Relaxed structures: Mg2Cd3S5

In Mg2Cd3S5, every S atom was replaced by Se or Te. Each began in the structure of Mg2Cd3S5, and the atoms and the lattice relaxed within its symmetry.

Mg2Cd3Se5 (R-3m), relaxed in r2SCAN (our DFT code):
{"group": "R-3m", "cell": {"a": 3.965, "c": 48.566}, "sites": [["Cd", "3a", 0, 0, 0], ["Cd", "6c", 0, 0, 0.2008], ["Mg", "6c", 0, 0, 0.3996], ["Se", "3b", 0, 0, 0.5], ["Se", "6c", 0, 0, 0.098], ["Se", "6c", 0, 0, 0.2989]]}

Mg2Cd3Se5 (R-3m), relaxed in PBEsol (VASP):
{"group": "R-3m", "cell": {"a": 3.941, "c": 48.149}, "sites": [["Cd", "3a", 0, 0, 0], ["Cd", "6c", 0, 0, 0.2008], ["Mg", "6c", 0, 0, 0.3996], ["Se", "3b", 0, 0, 0.5], ["Se", "6c", 0, 0, 0.0982], ["Se", "6c", 0, 0, 0.299]]}

Mg2Cd3Te5 (R-3m), unstable to distortion according to a learned potential, relaxed in r2SCAN (our DFT code):
{"group": "R-3m", "cell": {"a": 4.267, "c": 52.32}, "sites": [["Cd", "3a", 0, 0, 0], ["Cd", "6c", 0, 0, 0.2005], ["Mg", "6c", 0, 0, 0.3998], ["Te", "3b", 0, 0, 0.5], ["Te", "6c", 0, 0, 0.0988], ["Te", "6c", 0, 0, 0.2993]]}

Mg2Cd3Te5 (R-3m), unstable to distortion according to a learned potential, relaxed in PBEsol (VASP):
{"group": "R-3m", "cell": {"a": 4.221, "c": 51.802}, "sites": [["Cd", "3a", 0, 0, 0], ["Cd", "6c", 0, 0, 0.2004], ["Mg", "6c", 0, 0, 0.3998], ["Te", "3b", 0, 0, 0.5], ["Te", "6c", 0, 0, 0.099], ["Te", "6c", 0, 0, 0.2995]]}

Mg2Cd3Se5 (R-3m), held on the lattice of Mg2Cd3S5, relaxed in r2SCAN (our DFT code):
{"group": "R-3m", "cell": {"a": 3.79, "c": 46.473}, "sites": [["Cd", "3a", 0, 0, 0], ["Cd", "6c", 0, 0, 0.2011], ["Mg", "6c", 0, 0, 0.3995], ["Se", "3b", 0, 0, 0.5], ["Se", "6c", 0, 0, 0.0975], ["Se", "6c", 0, 0, 0.2986]]}

Mg2Cd3Se5 (R-3m), held on the lattice of Mg2Cd3S5, relaxed in PBEsol (VASP):
{"group": "R-3m", "cell": {"a": 3.765, "c": 46.062}, "sites": [["Cd", "3a", 0, 0, 0], ["Cd", "6c", 0, 0, 0.2011], ["Mg", "6c", 0, 0, 0.3995], ["Se", "3b", 0, 0, 0.5], ["Se", "6c", 0, 0, 0.0975], ["Se", "6c", 0, 0, 0.2987]]}
